Relaxed structures: GaN

Films of GaN with (110) faces were cut to different thicknesses. Each has the bulk's composition, and bare surfaces. The in-plane lattice was held at the bulk's, and all atoms relaxed.

The (110) surface of GaN (F-43m), 4.8 Å film, relaxed in PBEsol (VASP):
6
Lattice="4.4965 0 0 0 3.1795 0 0 0 16.1796" pbc="T T F"
N 3.303 0 6.453
Ga 2.396 1.59 6.663
Ga 4.432 0 8.09
N 1.031 1.59 8.09
Ga 2.396 1.59 9.516
N 3.303 0 9.727

The (110) surface of GaN (F-43m), 6.4 Å film, relaxed in PBEsol (VASP):
8
Lattice="4.4965 0 0 0 3.1795 0 0 0 17.7694" pbc="T T F"
N 3.31 0 6.468
Ga 2.411 1.59 6.721
Ga 4.46 0 8.019
N 1.06 1.59 8.084
N 3.308 0 9.685
Ga 2.211 1.59 9.751
Ga 0.163 0 11.048
N 1.062 1.59 11.301

The (110) surface of GaN (F-43m), 7.9 Å film, relaxed in PBEsol (VASP):
10
Lattice="4.4965 0 0 0 3.1795 0 0 0 19.3592" pbc="T T F"
N 3.325 0 6.466
Ga 2.427 1.59 6.705
Ga 4.458 0 8.046
N 1.065 1.59 8.076
N 3.339 0 9.68
Ga 2.211 1.59 9.68
Ga 4.458 0 11.313
N 1.065 1.59 11.283
Ga 2.427 1.59 12.654
N 3.325 0 12.893

The (110) surface of GaN (F-43m), 9.5 Å film, relaxed in PBEsol (VASP):
12
Lattice="4.4965 0 0 0 3.1795 0 0 0 20.949" pbc="T T F"
N 3.331 0 6.468
Ga 2.434 1.59 6.709
Ga 4.47 0 8.038
N 1.074 1.59 8.078
N 3.339 0 9.672
Ga 2.213 1.59 9.699
Ga 4.461 0 11.25
N 1.091 1.59 11.277
N 3.323 0 12.871
Ga 2.222 1.59 12.911
Ga 0.185 0 14.24
N 1.083 1.59 14.481
